Relaxed structures: YZrCo2

In YZrCo2, one Zr atom in 8 was replaced by Hf or W. All runs used one cell of 32 atoms, in which the atoms and the lattice relaxed.

Hf substituting for Zr in YZrCo2 (P4/mmm), 1 in 8, spin-polarized, relaxed in r2SCAN:
{"group": "I4/mmm", "cell": {"a": 9.258, "c": 13.293}, "sites": [["Co", "16n", 0, 0.2488, 0.3893], ["Co", "16n", 0, 0.2501, 0.111], ["Hf", "2b", 0, 0, 0.5], ["Y", "4d", 0, 0.5, 0.25], ["Y", "4e", 0, 0, 0.2507], ["Y", "8f", 0.25, 0.25, 0.25], ["Zr", "2a", 0, 0, 0], ["Zr", "4c", 0, 0.5, 0], ["Zr", "8h", 0.2492, 0.2492, 0.5]]}

Hf substituting for Zr in YZrCo2 (P4/mmm), 1 in 8, spin-polarized, relaxed in PBEsol:
{"group": "I4/mmm", "cell": {"a": 9.022, "c": 13.108}, "sites": [["Co", "16n", 0, 0.249, 0.3906], ["Co", "16n", 0, 0.2502, 0.1095], ["Hf", "2b", 0, 0, 0.5], ["Y", "4d", 0, 0.5, 0.25], ["Y", "4e", 0, 0, 0.2506], ["Y", "8f", 0.25, 0.25, 0.25], ["Zr", "2a", 0, 0, 0], ["Zr", "4c", 0, 0.5, 0], ["Zr", "8h", 0.2493, 0.2493, 0.5]]}

Hf substituting for Zr in YZrCo2 (P4/mmm), 1 in 8, spin-polarized, relaxed in r2SCAN+rVV10:
{"group": "I4/mmm", "cell": {"a": 9.221, "c": 13.243}, "sites": [["Co", "16n", 0, 0.2487, 0.3891], ["Co", "16n", 0, 0.2501, 0.1112], ["Hf", "2b", 0, 0, 0.5], ["Y", "4d", 0, 0.5, 0.25], ["Y", "4e", 0, 0, 0.2506], ["Y", "8f", 0.25, 0.25, 0.25], ["Zr", "2a", 0, 0, 0], ["Zr", "4c", 0, 0.5, 0], ["Zr", "8h", 0.2492, 0.2492, 0.5]]}

W substituting for Zr in YZrCo2 (P4/mmm), 1 in 8, spin-polarized, relaxed in r2SCAN:
{"group": "I4/mmm", "cell": {"a": 9.21, "c": 13.305}, "sites": [["Co", "16n", 0, 0.2375, 0.3931], ["Co", "16n", 0, 0.2509, 0.1107], ["W", "2b", 0, 0, 0.5], ["Y", "4d", 0, 0.5, 0.25], ["Y", "4e", 0, 0, 0.2508], ["Y", "8f", 0.25, 0.25, 0.25], ["Zr", "2a", 0, 0, 0], ["Zr", "4c", 0, 0.5, 0], ["Zr", "8h", 0.2489, 0.2489, 0.5]]}

W substituting for Zr in YZrCo2 (P4/mmm), 1 in 8, spin-polarized, relaxed in PBEsol:
{"group": "I4/mmm", "cell": {"a": 8.968, "c": 13.15}, "sites": [["Co", "16n", 0, 0.2342, 0.3955], ["Co", "16n", 0, 0.2525, 0.109], ["W", "2b", 0, 0, 0.5], ["Y", "4d", 0, 0.5, 0.25], ["Y", "4e", 0, 0, 0.2504], ["Y", "8f", 0.25, 0.25, 0.25], ["Zr", "2a", 0, 0, 0], ["Zr", "4c", 0, 0.5, 0], ["Zr", "8h", 0.2491, 0.2491, 0.5]]}

W substituting for Zr in YZrCo2 (P4/mmm), 1 in 8, spin-polarized, relaxed in r2SCAN+rVV10:
{"group": "I4/mmm", "cell": {"a": 9.175, "c": 13.253}, "sites": [["Co", "16n", 0, 0.2377, 0.3928], ["Co", "16n", 0, 0.2509, 0.111], ["W", "2b", 0, 0, 0.5], ["Y", "4d", 0, 0.5, 0.25], ["Y", "4e", 0, 0, 0.2508], ["Y", "8f", 0.25, 0.25, 0.25], ["Zr", "2a", 0, 0, 0], ["Zr", "4c", 0, 0.5, 0], ["Zr", "8h", 0.2489, 0.2489, 0.5]]}
